K2NaBi (F-43m)

This crystal was built from K2NaSb (F-43m) by replacing Sb by Bi.

Method
r2SCAN: meta-GGA DFT (VASP), gave the structure
PBEsol: plane-wave DFT (Quantum ESPRESSO), relaxed for itself
MACE-MPA-0: machine-learned potential, relaxed for itself
mBEEF: meta-GGA DFT (VASP), relaxed for itself

Computing times, on virtual CPUs of a shared Intel Xeon server
Method | k-points | One run
r2SCAN (VASP) | 6×6×6 | not given
PBEsol (Quantum ESPRESSO) | 6×6×6 | 2.4 min on 1 CPU
r2SCAN+D3(BJ) (GPAW) | 6×6×6 | not given
mBEEF (VASP) | 6×6×6 | not given
HSE06 (VASP) | 3×3×3 | not given
PBE0-1/3 (VASP) | 3×3×3 | not given
MACE-MPA-0 | n/a | under 1 s on 1 CPU
One run is the wall time to compute the 4-atom cell from scratch, at fixed geometry with those k-points, plus any analysis of its bands, orbitals and charges, which differs between methods.

Spin-orbit coupling is left out of the properties listed below, though the crystal holds Bi. mBEEF is a meta-GGA that was fitted to molecules, solids and adsorption together. mBEEF typically makes a semiconductor's gap 0.5 eV too narrow.

Structure
The crystal is cubic, F-43m (No. 216), with a = 8.233 Å. Its sites are Na 4b (0, 0, 1/2); K 4a (0, 0, 0), 4c (1/4, 1/4, 1/4); Bi 4d (1/4, 1/4, 3/4).

Stability
At 0 K, PBEsol in the program VASP finds no imaginary vibration at the zone centre.

Properties
Property | r2SCAN | PBEsol | MACE-MPA-0 | mBEEF
Band gap (eV) | 0.64 | 0.12 | n/a | 0.52
Formation energy (eV/atom) | −0.503 | −0.378 | −0.365 | −0.405
Volume per atom (Å³) | 34.88 | 34.34 | 35.84 | 35.05
Bulk modulus (GPa) | n/a | 15 | 16 | n/a
Harmonic-mean electron mass (m_e) | 0.079 | n/a | n/a | 0.070
Harmonic-mean hole mass (m_e) | 0.24 | n/a | n/a | 0.21
Shear modulus (GPa) | n/a | 8 | 7 | n/a
Debye temperature from elasticity (K) | n/a | 145 | 145 | n/a
Highest TO phonon at Γ (cm⁻¹) | n/a | n/a | 125 | n/a

In r2SCAN the gap is direct; the valence edge is mainly Bi p; the conduction edge is mainly Bi s, Na s and K s. PBE0-1/3 typically makes a semiconductor's gap 1.1 eV too wide. The hybrid PBE0-1/3 in the program VASP disagrees on the band gap, giving 1.59 eV.